Relaxed structures: CuNbO3

In CuNbO3, every O atom was replaced by S or Se. Each began in the structure of CuNbO3, and the atoms and the lattice relaxed within its symmetry.

CuNbO3 (C2/m), relaxed in r2SCAN (VASP):
{"group": "C2/m", "cell": {"a": 9.532, "b": 8.539, "c": 6.749, "beta": 90.83}, "sites": [["Cu", "4g", 0, 0.1537, 0], ["Cu", "4i", 0.2195, 0, 0.2068], ["Nb", "4h", 0, 0.2015, 0.5], ["Nb", "4i", 0.2471, 0.5, 0.2693], ["O", "4i", 0.1286, 0, 0.4441], ["O", "4i", 0.1821, 0.5, 0.0186], ["O", "8j", 0.0965, 0.1636, 0.7612], ["O", "8j", 0.1306, 0.3382, 0.3907]]}

CuNbO3 (C2/m), relaxed in PBEsol (VASP):
{"group": "C2/m", "cell": {"a": 9.542, "b": 8.552, "c": 6.76, "beta": 90.22}, "sites": [["Cu", "4g", 0, 0.1507, 0], ["Cu", "4i", 0.2139, 0, 0.797], ["Nb", "4h", 0, 0.2014, 0.5], ["Nb", "4i", 0.2497, 0, 0.2748], ["O", "4i", 0.1286, 0, 0.5558], ["O", "4i", 0.1898, 0.5, 0.9767], ["O", "8j", 0.093, 0.1634, 0.2408], ["O", "8j", 0.1323, 0.3383, 0.6071]]}

CuNbS3 (C2/m), unstable to distortion according to a learned potential, relaxed in PBEsol (VASP):
{"group": "C2/m", "cell": {"a": 11.784, "b": 10.425, "c": 6.506, "beta": 101.42}, "sites": [["Cu", "4g", 0, 0.1354, 0], ["Cu", "4i", 0.1782, 0, 0.1036], ["Nb", "4h", 0, 0.1947, 0.5], ["Nb", "4i", 0.223, 0.5, 0.2304], ["S", "4i", 0.1166, 0, 0.3994], ["S", "4i", 0.1299, 0.5, 0.8985], ["S", "8j", 0.1188, 0.3335, 0.3722], ["S", "8j", 0.1405, 0.1709, 0.8352]]}

CuNbSe3 (C2/m), unstable to distortion according to a learned potential, relaxed in PBEsol (VASP):
{"group": "C2/m", "cell": {"a": 12.324, "b": 10.952, "c": 6.727, "beta": 101.84}, "sites": [["Cu", "4g", 0, 0.1198, 0], ["Cu", "4i", 0.1766, 0, 0.0914], ["Nb", "4h", 0, 0.1951, 0.5], ["Nb", "4i", 0.2241, 0.5, 0.2273], ["Se", "4i", 0.1147, 0, 0.3964], ["Se", "4i", 0.1262, 0.5, 0.8872], ["Se", "8j", 0.1199, 0.3342, 0.3728], ["Se", "8j", 0.1436, 0.1759, 0.8419]]}
